Relaxed structures: CdMn3Te4

Hydrostatic pressure was applied to CdMn3Te4. The atoms and the lattice relaxed at each pressure.

CdMn3Te4 (P-3m1), spin-polarized, relaxed in PBE (GPAW):
{"group": "P-3m1", "cell": {"a": 4.167, "c": 13.263}, "sites": [["Cd", "1a", 0, 0, 0], ["Mn", "1b", 0, 0, 0.5], ["Mn", "2c", 0, 0, 0.2618], ["Te", "2d", "1/3", "2/3", 0.3811], ["Te", "2d", "1/3", "2/3", 0.8595]]}

CdMn3Te4 (P-3m1), at 1.5 GPa, spin-polarized, relaxed in PBE (GPAW):
{"group": "P-3m1", "cell": {"a": 4.125, "c": 13.15}, "sites": [["Cd", "1a", 0, 0, 0], ["Mn", "1b", 0, 0, 0.5], ["Mn", "2c", 0, 0, 0.2625], ["Te", "2d", "1/3", "2/3", 0.3813], ["Te", "2d", "1/3", "2/3", 0.8591]]}

CdMn3Te4 (P-3m1), at 3 GPa, spin-polarized, relaxed in PBE (GPAW):
{"group": "P-3m1", "cell": {"a": 4.085, "c": 13.05}, "sites": [["Cd", "1a", 0, 0, 0], ["Mn", "1b", 0, 0, 0.5], ["Mn", "2c", 0, 0, 0.2632], ["Te", "2d", "1/3", "2/3", 0.3816], ["Te", "2d", "1/3", "2/3", 0.8586]]}

CdMn3Te4 (P-3m1), at 4.5 GPa, spin-polarized, relaxed in PBE (GPAW):
{"group": "P-3m1", "cell": {"a": 4.047, "c": 12.955}, "sites": [["Cd", "1a", 0, 0, 0], ["Mn", "1b", 0, 0, 0.5], ["Mn", "2c", 0, 0, 0.264], ["Te", "2d", "1/3", "2/3", 0.3819], ["Te", "2d", "1/3", "2/3", 0.8579]]}

CdMn3Te4 (P-3m1), at 6 GPa, spin-polarized, relaxed in PBE (GPAW):
{"group": "P-3m1", "cell": {"a": 4.011, "c": 12.861}, "sites": [["Cd", "1a", 0, 0, 0], ["Mn", "1b", 0, 0, 0.5], ["Mn", "2c", 0, 0, 0.2649], ["Te", "2d", "1/3", "2/3", 0.3823], ["Te", "2d", "1/3", "2/3", 0.8571]]}
